Computed properties of Ga5Al3N7P (P3m1)

The starting structure is that of GaN (P6_3mc), with 1/8 of the N replaced by P and 3/8 of the Ga replaced by Al in one ordered arrangement.

Method
Structure relaxed by r2SCAN in the program VASP. Relaxed separately: PBEsol (VASP), the machine-learned potential SevenNet-0 and SOGGA11 (VASP).

Computing times, on virtual CPUs of a shared Intel Xeon server
Method | k-points | One run
r2SCAN (VASP) | 9×9×1 | 2.9 min on 2 CPUs
PBEsol (VASP) | 9×9×1 | 2 min on 1 CPU
SOGGA11 (VASP) | 9×9×1 | 2.5 min on 1 CPU
SCAN (VASP) | 9×9×1 | 22 min on 1 CPU
HSE03 (VASP) | 5×5×1 | 7.1 min on 16 CPUs
HSE06 (VASP) | 4×4×1 | 28 min on 12 CPUs
SevenNet-0 | n/a | under 1 s on 1 CPU
One run is the wall time to compute the 16-atom cell from scratch, at fixed geometry with those k-points, plus any analysis of its bands, orbitals and charges, which differs between methods. Semilocal runs correct the energies, forces and stresses of HSE06 (VASP) for a coarse k-mesh, and a single run's time leaves them out.

The formation energy's elemental references include orthorhombic P. SOGGA11 is a GGA of the Minnesota family, which keeps the gradient expansion to second order and was otherwise fitted to molecules.

Structure
The crystal is trigonal (P3m1). Its primitive cell in extended XYZ format, in Å:
16
Lattice="3.227 0 0 -1.6135 -2.7946 0 0 0 -21.3477" pbc="T T T"
N 0 -1.863 -19.7
N 0 0 -11.028
N 0 -1.863 -13.634
N 0 0 -5.982
N 0 -1.863 -8.584
N 0 0 -0.943
N 0 -1.863 -3.539
Al 0 -1.863 -15.51
Al 0 -1.863 -10.471
Al 0 -1.863 -5.429
P 0 0 -16.713
Ga 0 0 -19.078
Ga 0 0 -12.988
Ga 0 0 -7.944
Ga 0 0 -2.905
Ga 0 -1.863 -0.323

Stability
At 0 K, SevenNet-0 finds no imaginary vibration in a supercell of 64 atoms.

Properties
Formation energy (eV/atom): r2SCAN gives −0.830, PBEsol gives −0.746, SevenNet-0 gives −0.669, SOGGA11 gives −0.547
Bulk modulus (GPa): SevenNet-0 gives 156